Sc3AlO6 (Cm)

This crystal was modelled from Ga3AlO6 (Cm; itself made from Ga2O3 by substitution) by replacing Ga by Sc.

PBE: plane-wave DFT (VASP), gave the structure
MACE-MPA-0: machine-learned potential, relaxed for itself
r2SCAN: meta-GGA DFT (GPAW), at the PBE geometry

Computing times, on virtual CPUs of a shared server
Method | k-points | One run
PBE (VASP) | 8×5×8 | not given
r2SCAN (GPAW) | 8×5×8 | 44 min on 8 CPUs
MACE-MPA-0 | n/a | under 1 s on 1 CPU
One run is the wall time to compute the 10-atom cell from scratch, at fixed geometry with those k-points, plus any analysis of its bands, orbitals and charges, which differs between methods.

The cell's proportions changed by 26% as it relaxed. A machine-learned potential finds that this structure, once disturbed, distorts and gains at least 10 meV per atom.

data_Sc3AlO6
_symmetry_space_group_name_H-M 'Cm'
_symmetry_Int_Tables_number 8
_cell_length_a 11.432
_cell_length_b 3.108
_cell_length_c 6.761
_cell_angle_alpha 90
_cell_angle_beta 105.75
_cell_angle_gamma 90
loop_
_atom_site_label
_atom_site_fract_x
_atom_site_fract_y
_atom_site_fract_z
O1 0.5134 0 0.786
O2 0.4739 0 0.2089
O3 0.8482 0 0.4883
O4 0.169 0 0.5392
O5 0.2096 0 0.147
O6 0.7929 0 0.8487
Al1 0.3485 0 0.6559
Sc1 0.6512 0 0.3361
Sc2 0.8624 0 0.1677
Sc3 0.1309 0 0.8221

Sc has 6 O at 1.98 to 2.39 Å; Al has 6 O at 1.85 to 2.23 Å.

Property | Method and value
Band gap (eV) | PBE gives 3.69, r2SCAN gives 4.24
Formation energy (eV/atom) | PBE gives −3.301, MACE-MPA-0 gives −3.451
Volume per atom (Å³) | PBE gives 11.56, MACE-MPA-0 gives 11.53
Harmonic-mean electron mass (m_e) | PBE gives 1.633
Harmonic-mean hole mass (m_e) | PBE gives 2.53

In PBE the gap is indirect; the valence edge is mainly O p; the conduction edge is mainly Sc d.

At 0 K, MACE-MPA-0 finds it unstable, with imaginary vibration at the zone centre (down to 59i cm⁻¹).